Relaxed structures: PtSe2

A uniaxial stress strained PtSe2 along [11-20]. Positive strain is tensile. The atoms and the rest of the lattice relaxed, so that the only stress is the imposed one.

PtSe2 (P-3m1), relaxed in vdW-DF2 (SIESTA):
{"group": "P-3m1", "cell": {"a": 3.875, "c": 5.783}, "sites": [["Pt", "1a", 0, 0, 0], ["Se", "2d", "1/3", "2/3", 0.2428]]}

PtSe2 (P-3m1), +0.5% uniaxial strain along [11-20], relaxed in rVV10 (our DFT code):
{"group": "C2/m", "cell": {"a": 6.619, "b": 3.846, "c": 5.138, "beta": 90.21}, "sites": [["Pt", "2a", 0, 0, 0], ["Se", "4i", 0.1668, 0.5, 0.2557]]}

PtSe2 (P-3m1), +0.5% uniaxial strain along [11-20], relaxed in LDA (VASP) (doubtful: it relaxed to a cell whose proportions differ from the given one's by over 8%):
{"group": "C2/m", "cell": {"a": 6.487, "b": 3.77, "c": 4.74, "beta": 90.2}, "sites": [["Pt", "2a", 0, 0, 0], ["Se", "4i", 0.1667, 0.5, 0.2656]]}

PtSe2 (P-3m1), +0.5% uniaxial strain along [11-20], relaxed in HSE06+D3(BJ) (our DFT code) (doubtful: it relaxed to a cell whose proportions differ from the given one's by over 8%):
{"group": "C2/m", "cell": {"a": 6.427, "b": 3.735, "c": 4.77, "beta": 90.25}, "sites": [["Pt", "2a", 0, 0, 0], ["Se", "4i", 0.1669, 0.5, 0.2645]]}

PtSe2 (P-3m1), +0.5% uniaxial strain along [11-20], relaxed in vdW-DF2 (SIESTA):
{"group": "C2/m", "cell": {"a": 6.702, "b": 3.894, "c": 5.767, "beta": 90.28}, "sites": [["Pt", "2a", 0, 0, 0], ["Se", "4i", 0.1671, 0.5, 0.2429]]}

PtSe2 (P-3m1), +1% uniaxial strain along [11-20], relaxed in rVV10 (our DFT code):
{"group": "C2/m", "cell": {"a": 6.61, "b": 3.865, "c": 5.123, "beta": 90.42}, "sites": [["Pt", "2a", 0, 0, 0], ["Se", "4i", 0.167, 0.5, 0.2558]]}

PtSe2 (P-3m1), +1% uniaxial strain along [11-20], relaxed in LDA (VASP) (doubtful: it relaxed to a cell whose proportions differ from the given one's by over 8%):
{"group": "C2/m", "cell": {"a": 6.477, "b": 3.788, "c": 4.729, "beta": 90.39}, "sites": [["Pt", "2a", 0, 0, 0], ["Se", "4i", 0.1667, 0.5, 0.2655]]}

PtSe2 (P-3m1), +1% uniaxial strain along [11-20], relaxed in HSE06+D3(BJ) (our DFT code) (doubtful: it relaxed to a cell whose proportions differ from the given one's by over 8%):
{"group": "C2/m", "cell": {"a": 6.417, "b": 3.754, "c": 4.757, "beta": 90.45}, "sites": [["Pt", "2a", 0, 0, 0], ["Se", "4i", 0.1669, 0.5, 0.2645]]}

PtSe2 (P-3m1), +1% uniaxial strain along [11-20], relaxed in vdW-DF2 (SIESTA):
{"group": "C2/m", "cell": {"a": 6.693, "b": 3.913, "c": 5.753, "beta": 90.55}, "sites": [["Pt", "2a", 0, 0, 0], ["Se", "4i", 0.1676, 0.5, 0.243]]}

PtSe2 (P-3m1), +1.5% uniaxial strain along [11-20], relaxed in r2SCAN+D3(BJ) (our DFT code):
{"group": "C2/m", "cell": {"a": 6.437, "b": 3.786, "c": 5.154, "beta": 90.71}, "sites": [["Pt", "2a", 0, 0, 0], ["Se", "4i", 0.1673, 0.5, 0.2492]]}

PtSe2 (P-3m1), +1.5% uniaxial strain along [11-20], relaxed in rVV10 (our DFT code):
{"group": "C2/m", "cell": {"a": 6.6, "b": 3.884, "c": 5.108, "beta": 90.62}, "sites": [["Pt", "2a", 0, 0, 0], ["Se", "4i", 0.1671, 0.5, 0.2558]]}

PtSe2 (P-3m1), +1.5% uniaxial strain along [11-20], relaxed in LDA (VASP) (doubtful: it relaxed to a cell whose proportions differ from the given one's by over 8%):
{"group": "C2/m", "cell": {"a": 6.467, "b": 3.807, "c": 4.72, "beta": 90.57}, "sites": [["Pt", "2a", 0, 0, 0], ["Se", "4i", 0.1667, 0.5, 0.2653]]}

PtSe2 (P-3m1), +1.5% uniaxial strain along [11-20], relaxed in HSE06+D3(BJ) (our DFT code) (doubtful: it relaxed to a cell whose proportions differ from the given one's by over 8%):
{"group": "C2/m", "cell": {"a": 6.408, "b": 3.772, "c": 4.744, "beta": 90.66}, "sites": [["Pt", "2a", 0, 0, 0], ["Se", "4i", 0.167, 0.5, 0.2645]]}

PtSe2 (P-3m1), +1.5% uniaxial strain along [11-20], relaxed in vdW-DF2 (SIESTA):
{"group": "C2/m", "cell": {"a": 6.684, "b": 3.933, "c": 5.737, "beta": 90.82}, "sites": [["Pt", "2a", 0, 0, 0], ["Se", "4i", 0.1681, 0.5, 0.2431]]}

PtSe2 (P-3m1), +1.5% uniaxial strain along [11-20], other dimensions held, relaxed in r2SCAN+D3(BJ) (our DFT code):
{"group": "C2/m", "cell": {"a": 6.461, "b": 3.786, "c": 5.226, "beta": 90.0}, "sites": [["Pt", "2a", 0, 0, 0], ["Se", "4i", 0.1654, 0.5, 0.7545]]}

PtSe2 (P-3m1), +1.5% uniaxial strain along [11-20], other dimensions held, relaxed in rVV10 (our DFT code):
{"group": "C2/m", "cell": {"a": 6.628, "b": 3.884, "c": 5.153, "beta": 90.0}, "sites": [["Pt", "2a", 0, 0, 0], ["Se", "4i", 0.1656, 0.5, 0.7466]]}

PtSe2 (P-3m1), +1.5% uniaxial strain along [11-20], other dimensions held, relaxed in LDA (VASP) (doubtful: it relaxed to a cell whose proportions differ from the given one's by over 8%):
{"group": "C2/m", "cell": {"a": 6.497, "b": 3.807, "c": 4.751, "beta": 90.0}, "sites": [["Pt", "2a", 0, 0, 0], ["Se", "4i", 0.1655, 0.5, 0.7368]]}

PtSe2 (P-3m1), +1.5% uniaxial strain along [11-20], other dimensions held, relaxed in HSE06+D3(BJ) (our DFT code) (doubtful: it relaxed to a cell whose proportions differ from the given one's by over 8%):
{"group": "C2/m", "cell": {"a": 6.437, "b": 3.772, "c": 4.783, "beta": 90.0}, "sites": [["Pt", "2a", 0, 0, 0], ["Se", "4i", 0.1657, 0.5, 0.7378]]}

PtSe2 (P-3m1), +1.5% uniaxial strain along [11-20], other dimensions held, relaxed in vdW-DF2 (SIESTA):
{"group": "C2/m", "cell": {"a": 6.711, "b": 3.933, "c": 5.787, "beta": 90.0}, "sites": [["Pt", "2a", 0, 0, 0], ["Se", "4i", 0.1654, 0.5, 0.7592]]}
